Cubic TaWCu2 from first principles

TaWCu2 was derived from TaWMo2 (Fm-3m; itself made from TiWMo2 by substitution) by replacing Mo by Cu.

The geometry is from PBEsol (420 eV cutoff) under symmetry constraints. Values from the machine-learned potential PET-MAD-S 1.6 follow a separate relaxation.

Computing times, on virtual CPUs of a shared Intel Xeon (Granite Rapids) server
Method | k-points | One run
PBEsol | 10×10×10 | 13 s on 1 CPU
r2SCAN | 10×10×10 | 87 s on 1 CPU
PET-MAD-S 1.6 | n/a | under 1 s on 1 CPU
One run is the wall time to compute the 4-atom cell from scratch, at fixed geometry with those k-points, plus any analysis of its bands, orbitals and charges, which differs between methods.

A machine-learned potential finds that this structure, once disturbed, distorts and gains at least 222 meV per atom. The plasma energy is the unscreened one, from the bands' slopes on the Fermi surface, which was sampled on a fine grid of its own, and not on the k-mesh. It is not the plasmon's energy, which is shifted by transitions between bands. Among metals that have been measured, Drude fits to optical data mostly come within 10% of such values for simple and noble metals. They are up to about 40% lower for transition metals and their compounds, and lower still for strongly correlated ones. Spin-orbit coupling can matter with Ta and W: in tests on metals with 5d elements, it lowered the plasma energy by 5% typically and 17% at most. The product ρλ of resistivity and mean free path follows from the Fermi surface alone, which was sampled on a fine grid of its own, and not on the k-mesh. It assumes one mean free path λ for all electrons, and gives neither ρ nor λ by itself. The smaller it is, the less resistivity a thin film's or wire's surfaces add. As a guide to real films it is rough: among metals that have been measured, fits to resistivity against thickness match it for some, and are larger for most, at times tenfold. Spin-orbit coupling can matter with Ta and W: in tests on W and Pt, it raised ρλ by 10 to 25%.

The crystal is cubic (Fm-3m). Its primitive cell in extended XYZ format, in Å:
4
Lattice="0 3.0399 3.0399 3.0399 0 3.0399 3.0399 3.0399 0" pbc="T T T"
Cu 1.52 1.52 1.52
Cu 4.56 4.56 4.56
Ta 3.04 3.04 3.04
W 0 0 0

Formation energy (eV/atom): PBEsol gives 0.404, PET-MAD-S 1.6 gives 0.454
Volume per atom (Å³): PBEsol gives 14.05, PET-MAD-S 1.6 gives 14.12
Drude plasma energy (mean over directions), in eV: PBEsol gives 4.94
Resistivity times mean free path, ρλ (mean over directions), in 10⁻¹⁶ Ω m²: PBEsol gives 6.75

It has no band gap in PBEsol, and the states at the Fermi level are mainly W d and Ta d.

At 0 K, PBEsol finds it unstable against strain. In PBEsol it is unstable against its elements.